Relaxed structures: LiNbO3

Biaxial strain was applied to LiNbO3 in the (10-10) plane. Positive strain is tensile. The atoms and the rest of the lattice relaxed, so that the only stress is the imposed one.

LiNbO3 (R3c), -0.5% biaxial strain in the (10-10) plane, relaxed in PBEsol (VASP):
{"group": "Cc", "cell": {"a": 8.92, "b": 5.107, "c": 5.459, "beta": 122.94}, "sites": [["Li", "4a", 0.4685, 0.2492, 0.1554], ["Nb", "4a", 0.25, 0.249, 0.5027], ["O", "4a", 0.0142, 0.1235, 0.308], ["O", "4a", 0.2096, 0.4284, 0.8086], ["O", "4a", 0.3359, 0.0545, 0.3098]]}

LiNbO3 (R3c), -0.5% biaxial strain in the (10-10) plane, relaxed in LDA (SIESTA):
{"group": "Cc", "cell": {"a": 8.842, "b": 5.062, "c": 5.408, "beta": 123.01}, "sites": [["Li", "4a", 0.4694, 0.2493, 0.1579], ["Nb", "4a", 0.2509, 0.2491, 0.5052], ["O", "4a", 0.0126, 0.1189, 0.3064], ["O", "4a", 0.2071, 0.4245, 0.807], ["O", "4a", 0.3381, 0.0558, 0.308]]}

LiNbO3 (R3c), -1% biaxial strain in the (10-10) plane, relaxed in PBEsol (VASP):
{"group": "Cc", "cell": {"a": 8.951, "b": 5.081, "c": 5.443, "beta": 123.13}, "sites": [["Li", "4a", 0.4688, 0.2484, 0.1559], ["Nb", "4a", 0.249, 0.248, 0.5027], ["O", "4a", 0.0142, 0.1222, 0.3071], ["O", "4a", 0.2095, 0.4274, 0.8082], ["O", "4a", 0.3368, 0.0546, 0.3106]]}

LiNbO3 (R3c), -1% biaxial strain in the (10-10) plane, relaxed in LDA (SIESTA):
{"group": "Cc", "cell": {"a": 8.873, "b": 5.037, "c": 5.395, "beta": 123.25}, "sites": [["Li", "4a", 0.4696, 0.2485, 0.1581], ["Nb", "4a", 0.2501, 0.2482, 0.505], ["O", "4a", 0.0124, 0.1177, 0.3058], ["O", "4a", 0.207, 0.4235, 0.8067], ["O", "4a", 0.3391, 0.0561, 0.3089]]}

LiNbO3 (R3c), -1.5% biaxial strain in the (10-10) plane, relaxed in PBEsol (VASP):
{"group": "Cc", "cell": {"a": 8.984, "b": 5.056, "c": 5.428, "beta": 123.33}, "sites": [["Li", "4a", 0.469, 0.2474, 0.1563], ["Nb", "4a", 0.2481, 0.247, 0.5026], ["O", "4a", 0.0141, 0.1209, 0.3063], ["O", "4a", 0.2093, 0.4264, 0.8079], ["O", "4a", 0.3377, 0.0548, 0.3114]]}

LiNbO3 (R3c), -1.5% biaxial strain in the (10-10) plane, relaxed in LDA (SIESTA):
{"group": "Cc", "cell": {"a": 8.905, "b": 5.011, "c": 5.382, "beta": 123.48}, "sites": [["Li", "4a", 0.4699, 0.2477, 0.1585], ["Nb", "4a", 0.2491, 0.2472, 0.5046], ["O", "4a", 0.0122, 0.1166, 0.3052], ["O", "4a", 0.2069, 0.4225, 0.8065], ["O", "4a", 0.34, 0.0566, 0.3097]]}

LiNbO3 (R3c), -1.5% biaxial strain in the (10-10) plane, other dimensions held, relaxed in PBEsol (VASP):
{"group": "Cc", "cell": {"a": 8.89, "b": 5.056, "c": 5.418, "beta": 123.16}, "sites": [["Li", "4a", 0.4685, 0.2485, 0.1548], ["Nb", "4a", 0.2495, 0.2483, 0.5028], ["O", "4a", 0.0136, 0.1191, 0.3078], ["O", "4a", 0.2081, 0.4251, 0.8085], ["O", "4a", 0.3386, 0.0558, 0.3106]]}

LiNbO3 (R3c), -1.5% biaxial strain in the (10-10) plane, other dimensions held, relaxed in LDA (SIESTA):
{"group": "Cc", "cell": {"a": 8.812, "b": 5.011, "c": 5.365, "beta": 123.2}, "sites": [["Li", "4a", 0.4691, 0.2486, 0.1563], ["Nb", "4a", 0.2502, 0.2483, 0.5049], ["O", "4a", 0.012, 0.1145, 0.3066], ["O", "4a", 0.2058, 0.4211, 0.8075], ["O", "4a", 0.3411, 0.0571, 0.3093]]}
